Computed properties of Cs2CuTe2 (C2/m)

This crystal was derived from Cs2PdTe2 (Immm) by replacing Pd by Cu.

We optimised the atoms and lattice with plane-wave PBEsol in VASP, keeping the symmetry. We then ran the hybrid HSE06 (VASP) on the result. For comparison we relaxed it with the machine-learned potential MACE-MPA-0.

Computing times, on virtual CPUs of a shared Intel Xeon server
Method | k-points | One run
PBEsol (VASP) | 10×6×6 | not given
r2SCAN (GPAW) | 10×6×6 | 2.8 min on 8 CPUs
OFR2 (VASP) | 10×6×6 | not given
HSE06 (VASP) | 10×6×6 | not given
MACE-MPA-0 | n/a | under 1 s on 1 CPU
One run is the wall time to compute the 5-atom cell from scratch, at fixed geometry with those k-points, plus any analysis of its bands, orbitals and charges, which differs between methods. HSE06 (VASP) takes its exact exchange from every second k-point along each axis.

The relaxed crystal lies within 0.1 Å of the higher symmetry Immm. In a test of crystals so near a higher symmetry, about one in twenty had stopped over 1 meV per atom short of its minimum. HSE06 tends to make a metal's bands too wide and its moments too large, so a GGA is often nearer to measurement. The density of states is a broadened average over interpolated bands, and can be 20% or more from the value at the Fermi level itself.

The crystal is monoclinic (C2/m). Its primitive cell in extended XYZ format, in Å:
5
Lattice="-3.9394 0 -0.0084 -1.9813 4.2151 -5.5818 -1.9813 -4.2151 -5.5818" pbc="T T T"
Cu -1.97 0 -0.004
Te -1.981 -2.463 -5.582
Te -1.981 2.463 -5.582
Cs -3.948 0 -7.765
Cs -3.954 0 -3.407

Property | Method and value
Formation energy (eV/atom) | PBEsol gives −0.624, MACE-MPA-0 gives −0.648
Volume per atom (Å³) | PBEsol gives 37.05, MACE-MPA-0 gives 39.93
Bulk modulus (GPa) | MACE-MPA-0 gives 21
Density of states at E_F (states/eV per atom) | PBEsol gives 0.41, HSE06 gives 0.30

It has no band gap in PBEsol, and the states at the Fermi level are mainly Te p and Cu d. It has none in HSE06 either.

At 0 K, MACE-MPA-0 finds no imaginary vibration in a supercell of 80 atoms.